Relaxed structures: Mg2Zn3O5

In Mg2Zn3O5, a fraction x of the Zn atoms was replaced by Cd. Every composition used one cell of 10 atoms with 3 of these sites, and the atoms and the lattice relaxed.

Mg2Zn3O5 (Imm2), relaxed in rev-vdW-DF2 (VASP):
{"group": "Imm2", "cell": {"a": 3.25, "b": 16.185, "c": 4.589}, "sites": [["Mg", "4d", 0, 0.3003, 0.0055], ["O", "2a", 0, 0, 0.7486], ["O", "4d", 0, 0.2018, 0.7491], ["O", "4d", 0, 0.3988, 0.7508], ["Zn", "2b", 0, 0.5, 0.9951], ["Zn", "4d", 0, 0.1007, 0.9978]]}

Mg2Zn3O5 (Imm2), relaxed in MS-PBEl (VASP):
{"group": "Imm2", "cell": {"a": 3.272, "b": 16.251, "c": 4.591}, "sites": [["Mg", "4d", 0, 0.1995, 0.006], ["O", "2b", 0, 0.5, 0.7486], ["O", "4d", 0, 0.1013, 0.7503], ["O", "4d", 0, 0.2981, 0.7488], ["Zn", "2a", 0, 0, 0.994], ["Zn", "4d", 0, 0.3987, 0.9987]]}

Mg2Zn3O5 (Imm2), relaxed in HSE06 (our DFT code):
{"group": "Imm2", "cell": {"a": 3.233, "b": 16.114, "c": 4.566}, "sites": [["Mg", "4d", 0, 0.1997, 0.0046], ["O", "2b", 0, 0.5, 0.7484], ["O", "4d", 0, 0.101, 0.7506], ["O", "4d", 0, 0.2987, 0.7497], ["Zn", "2a", 0, 0, 0.9956], ["Zn", "4d", 0, 0.3995, 0.9981]]}

Mg2Zn3O5 (Imm2), relaxed in LDA (CP2K):
{"group": "Imm2", "cell": {"a": 3.214, "b": 15.958, "c": 4.526}, "sites": [["Mg", "4d", 0, 0.1991, 0.007], ["O", "2b", 0, 0.5, 0.7452], ["O", "4d", 0, 0.1, 0.7468], ["O", "4d", 0, 0.2991, 0.7532], ["Zn", "2a", 0, 0, 0.9948], ["Zn", "4d", 0, 0.4003, 0.9979]]}

Mg2Zn2CdO5 (Cm), relaxed in r2SCAN (our DFT code):
{"group": "Cm", "cell": {"a": 17.176, "b": 3.275, "c": 4.644, "beta": 105.66}, "sites": [["Cd", "2a", 0.0996, 0.5, 0.609], ["Mg", "2a", 0.2053, 0, 0.2], ["Mg", "2a", 0.3042, 0.5, 0.8011], ["O", "2a", 0.1009, 0, 0.297], ["O", "2a", 0.2113, 0.5, 0.9721], ["O", "2a", 0.2993, 0, 0.5577], ["O", "2a", 0.399, 0.5, 0.158], ["O", "2a", 0.4892, 0, 0.7548], ["Zn", "2a", 0.3959, 0, 0.3987], ["Zn", "2a", 0.4953, 0.5, 0.0017]]}

Mg2Zn2CdO5 (Cm), relaxed in PBEsol (our DFT code):
{"group": "Cm", "cell": {"a": 17.145, "b": 3.277, "c": 4.646, "beta": 105.66}, "sites": [["Cd", "2a", 0.0996, 0.5, 0.6091], ["Mg", "2a", 0.2048, 0, 0.1991], ["Mg", "2a", 0.3045, 0.5, 0.8004], ["O", "2a", 0.1004, 0, 0.2994], ["O", "2a", 0.2109, 0.5, 0.9706], ["O", "2a", 0.2995, 0, 0.5564], ["O", "2a", 0.3993, 0.5, 0.1593], ["O", "2a", 0.4894, 0, 0.7556], ["Zn", "2a", 0.3961, 0, 0.3985], ["Zn", "2a", 0.4954, 0.5, 0.0017]]}

Mg2Zn2CdO5 (Cm), relaxed in rev-vdW-DF2 (VASP):
{"group": "Cm", "cell": {"a": 17.288, "b": 3.298, "c": 4.679, "beta": 105.66}, "sites": [["Cd", "2a", 0.1001, 0.5, 0.6099], ["Mg", "2a", 0.2053, 0, 0.2], ["Mg", "2a", 0.304, 0.5, 0.8004], ["O", "2a", 0.1012, 0, 0.2968], ["O", "2a", 0.2118, 0.5, 0.9745], ["O", "2a", 0.2988, 0, 0.5584], ["O", "2a", 0.3985, 0.5, 0.1562], ["O", "2a", 0.4892, 0, 0.754], ["Zn", "2a", 0.3955, 0, 0.398], ["Zn", "2a", 0.4954, 0.5, 0.0019]]}

Mg2Zn2CdO5 (Cm), relaxed in MS-PBEl (VASP):
{"group": "Cm", "cell": {"a": 17.336, "b": 3.316, "c": 4.692, "beta": 105.56}, "sites": [["Cd", "2a", 0.1002, 0.5, 0.6097], ["Mg", "2a", 0.2053, 0, 0.1998], ["Mg", "2a", 0.304, 0.5, 0.8003], ["O", "2a", 0.1011, 0, 0.2976], ["O", "2a", 0.2116, 0.5, 0.9743], ["O", "2a", 0.2987, 0, 0.5582], ["O", "2a", 0.3986, 0.5, 0.1564], ["O", "2a", 0.4892, 0, 0.7542], ["Zn", "2a", 0.3957, 0, 0.398], ["Zn", "2a", 0.4956, 0.5, 0.0014]]}

Mg2Zn2CdO5 (Cm), relaxed in HSE06 (our DFT code):
{"group": "Cm", "cell": {"a": 17.184, "b": 3.284, "c": 4.654, "beta": 105.65}, "sites": [["Cd", "2a", 0.1002, 0.5, 0.6079], ["Mg", "2a", 0.2051, 0, 0.2005], ["Mg", "2a", 0.3038, 0.5, 0.8015], ["O", "2a", 0.101, 0, 0.2998], ["O", "2a", 0.2108, 0.5, 0.9724], ["O", "2a", 0.2991, 0, 0.5582], ["O", "2a", 0.3988, 0.5, 0.1568], ["O", "2a", 0.49, 0, 0.7537], ["Zn", "2a", 0.396, 0, 0.3989], ["Zn", "2a", 0.4954, 0.5, 0.0004]]}

Mg2Zn2CdO5 (Cm), relaxed in LDA (CP2K):
{"group": "Cm", "cell": {"a": 17.033, "b": 3.255, "c": 4.626, "beta": 105.65}, "sites": [["Cd", "2a", 0.0994, 0.5, 0.6095], ["Mg", "2a", 0.2047, 0, 0.1994], ["Mg", "2a", 0.3047, 0.5, 0.8004], ["O", "2a", 0.1, 0, 0.2985], ["O", "2a", 0.2111, 0.5, 0.9703], ["O", "2a", 0.2997, 0, 0.5554], ["O", "2a", 0.3999, 0.5, 0.1613], ["O", "2a", 0.4888, 0, 0.7563], ["Zn", "2a", 0.3963, 0, 0.398], ["Zn", "2a", 0.4954, 0.5, 0.001]]}

Mg2ZnCd2O5 (Imm2), relaxed in PBEsol (our DFT code):
{"group": "Imm2", "cell": {"a": 3.327, "b": 16.755, "c": 4.802}, "sites": [["Cd", "4d", 0, 0.3961, 0.9952], ["Mg", "4d", 0, 0.2015, 0.0023], ["O", "2b", 0, 0.5, 0.7239], ["O", "4d", 0, 0.1006, 0.7896], ["O", "4d", 0, 0.2898, 0.7274], ["Zn", "2a", 0, 0, 0.9972]]}

Mg2ZnCd2O5 (Imm2), relaxed in MS-PBEl (VASP):
{"group": "Imm2", "cell": {"a": 3.367, "b": 16.972, "c": 4.853}, "sites": [["Cd", "4d", 0, 0.3955, 0.9951], ["Mg", "4d", 0, 0.2019, 0.0015], ["O", "2b", 0, 0.5, 0.7252], ["O", "4d", 0, 0.1013, 0.7923], ["O", "4d", 0, 0.289, 0.7245], ["Zn", "2a", 0, 0, 0.9978]]}

Mg2ZnCd2O5 (Imm2), relaxed in HSE06 (our DFT code):
{"group": "Imm2", "cell": {"a": 3.337, "b": 16.81, "c": 4.8}, "sites": [["Cd", "4d", 0, 0.3957, 0.996], ["Mg", "4d", 0, 0.2018, 0.0005], ["O", "2b", 0, 0.5, 0.7272], ["O", "4d", 0, 0.1011, 0.7898], ["O", "4d", 0, 0.2898, 0.7259], ["Zn", "2a", 0, 0, 0.9986]]}

Mg2ZnCd2O5 (Imm2), relaxed in LDA (CP2K):
{"group": "Imm2", "cell": {"a": 3.3, "b": 16.629, "c": 4.799}, "sites": [["Cd", "4d", 0, 0.3964, 0.9949], ["Mg", "4d", 0, 0.2015, 0.003], ["O", "2b", 0, 0.5, 0.7212], ["O", "4d", 0, 0.1003, 0.7898], ["O", "4d", 0, 0.2897, 0.7284], ["Zn", "2a", 0, 0, 0.9965]]}

Mg2Cd3O5 (Imm2), relaxed in r2SCAN (our DFT code):
{"group": "Imm2", "cell": {"a": 3.399, "b": 17.616, "c": 4.765}, "sites": [["Cd", "2b", 0, 0.5, 0.0166], ["Cd", "4d", 0, 0.109, 0.0101], ["Mg", "4d", 0, 0.2949, 0.9995], ["O", "2a", 0, 0, 0.2226], ["O", "4d", 0, 0.2111, 0.2782], ["O", "4d", 0, 0.3893, 0.2175]]}

Mg2Cd3O5 (Imm2), relaxed in PBEsol (our DFT code):
{"group": "Imm2", "cell": {"a": 3.397, "b": 17.488, "c": 4.788}, "sites": [["Cd", "2b", 0, 0.5, 0.0152], ["Cd", "4d", 0, 0.1086, 0.0092], ["Mg", "4d", 0, 0.2953, 0.9981], ["O", "2a", 0, 0, 0.2255], ["O", "4d", 0, 0.2106, 0.2768], ["O", "4d", 0, 0.3898, 0.2207]]}

Mg2Cd3O5 (Imm2), relaxed in rev-vdW-DF2 (VASP):
{"group": "Imm2", "cell": {"a": 3.418, "b": 17.707, "c": 4.809}, "sites": [["Cd", "2a", 0, 0, 0.9825], ["Cd", "4d", 0, 0.3908, 0.9897], ["Mg", "4d", 0, 0.2053, 0.0015], ["O", "2b", 0, 0.5, 0.7769], ["O", "4d", 0, 0.1112, 0.7831], ["O", "4d", 0, 0.2884, 0.721]]}

Mg2Cd3O5 (Imm2), relaxed in MS-PBEl (VASP):
{"group": "Imm2", "cell": {"a": 3.438, "b": 17.731, "c": 4.847}, "sites": [["Cd", "2b", 0, 0.5, 0.9855], ["Cd", "4d", 0, 0.1093, 0.9909], ["Mg", "4d", 0, 0.2949, 0.0006], ["O", "2a", 0, 0, 0.7767], ["O", "4d", 0, 0.2114, 0.7206], ["O", "4d", 0, 0.3891, 0.7818]]}

Mg2Cd3O5 (Imm2), relaxed in HSE06 (our DFT code):
{"group": "Imm2", "cell": {"a": 3.41, "b": 17.517, "c": 4.791}, "sites": [["Cd", "2b", 0, 0.5, 0.0113], ["Cd", "4d", 0, 0.1089, 0.0075], ["Mg", "4d", 0, 0.2951, 0.001], ["O", "2a", 0, 0, 0.2238], ["O", "4d", 0, 0.2106, 0.2789], ["O", "4d", 0, 0.3898, 0.2201]]}
